Relaxed structures: LaLuO3

Films of LaLuO3 with (010) faces were cut to different thicknesses. Each has the bulk's composition, and bare surfaces. Indices refer to the conventional cell of the ordered crystal (P21/m). The in-plane lattice was held at the bulk's, and all atoms relaxed.

The (010) surface of LaLuO3 (P21/m), 3.8 Å film, relaxed in PBE (VASP):
10
Lattice="6.6177 0.0001 0 -0.0924 5.88 0 0 0 14.8763" pbc="T T F"
O 6.223 3.483 6.174
La 3.973 4.268 6.442
O 3.963 1.983 6.733
O 1.322 0.388 6.994
Lu 6.073 1.49 7.057
Lu 0.453 4.39 7.82
O 5.203 5.492 7.882
O 2.563 3.897 8.143
La 2.553 1.612 8.434
O 0.302 2.397 8.702

The (010) surface of LaLuO3 (P21/m), 5.6 Å film, relaxed in PBE (VASP):
15
Lattice="6.6177 0.0001 0 -0.0924 5.88 0 0 0 16.7527" pbc="T T F"
O 3.999 1.851 6.272
La 3.81 4.065 6.292
O 5.916 3.776 6.527
Lu 6.165 1.543 6.788
O 1.241 0.175 6.861
O 5.332 0.325 8.376
La 2.742 1.232 8.376
O 0.608 2.412 8.376
O 2.916 3.932 8.376
Lu 0.377 4.591 8.376
O 1.241 0.175 9.892
Lu 6.165 1.543 9.964
O 5.916 3.776 10.225
O 3.999 1.851 10.48
La 3.81 4.065 10.461

The (010) surface of LaLuO3 (P21/m), 7.5 Å film, relaxed in PBE (VASP):
20
Lattice="6.6177 0.0001 0 -0.0924 5.88 0 0 0 18.629" pbc="T T F"
O 5.998 3.236 6.22
La 3.784 3.935 6.344
O 3.78 1.7 6.534
Lu 5.91 1.161 6.847
O 1.016 5.871 6.877
Lu 0.29 4.116 7.941
O 4.902 5.285 7.913
O 2.455 3.661 8.205
La 2.431 1.276 8.389
O 0.131 1.912 8.555
O 6.394 3.968 10.074
La 4.094 4.604 10.24
O 4.07 2.219 10.424
O 1.623 0.595 10.716
Lu 6.235 1.764 10.688
O 5.509 0.009 11.752
Lu 0.615 4.719 11.782
O 2.745 4.18 12.095
La 2.742 1.945 12.285
O 0.527 2.644 12.409
